Computed properties of CrCoCuCd (P4/nmm)

CrCoCuCd was built from CrCo2In (Fm-3m) by making a 1 + 1 superlattice of Co and Cu (001) planes, then replacing In by Cd.

Method
Structure relaxed by PBEsol in the program VASP. Also run on that structure: r2SCAN (VASP).

Computing times, on virtual CPUs of a shared AMD EPYC server
Method | k-points | One run
PBEsol (VASP) | 9×9×6 | not given
r2SCAN (VASP) | 9×9×6 | not given
PBEsol+DMFT (w2dynamics) | 10×10×6 | 11 min on 8 CPUs
One run is the wall time to compute the 8-atom cell from scratch, at fixed geometry with those k-points, plus any analysis of its bands, orbitals and charges, which differs between methods. DMFT's k-points and times are for primitive cells, which can have fewer atoms, and one run covers its bands and all the iterations of its loop.

The density of states is a broadened average over interpolated bands, and can be 20% or more from the value at the Fermi level itself. The spins were started parallel, and another order may lie lower.

Structure
The crystal is tetragonal, P4/nmm (No. 129, origin choice 1), with a = 3.884 Å, c = 7.062 Å. Its sites are Cr 2c (0, 1/2, 0.213); Cu 2b (0, 0, 1/2); Co 2a (0, 0, 0); Cd 2c (1/2, 0, 0.252).

Properties
Method | Formation energy (eV/atom) | Spin moment per atom (μB) | Volume per atom (Å³) | Density of states at E_F (states/eV per atom)
PBEsol | 0.366 | 0.61 | 13.31 | 1.25
r2SCAN | n/a | 0.96 | n/a | 0.85

It has no band gap in PBEsol, and the states at the Fermi level are mainly Cr d and Co d. The machine-learned potential SevenNet-l3i5 has no result, as it relaxes the parent to another structure. Dynamical mean-field theory (PBEsol+DMFT in w2dynamics; U = 7.3 eV and J = 0.88 eV on Co d; U = 4.5 eV and J = 0.7 eV on Cr d) describes the paramagnet at 600 K. Such results depend on U and J. The paramagnet is a bad metal, in which d electrons of Cr scatter too strongly to form quasiparticles, so it has no mass enhancement. It has unscreened d moments of up to 3.3 μB.

Stability
In PBEsol it is unstable against its elements.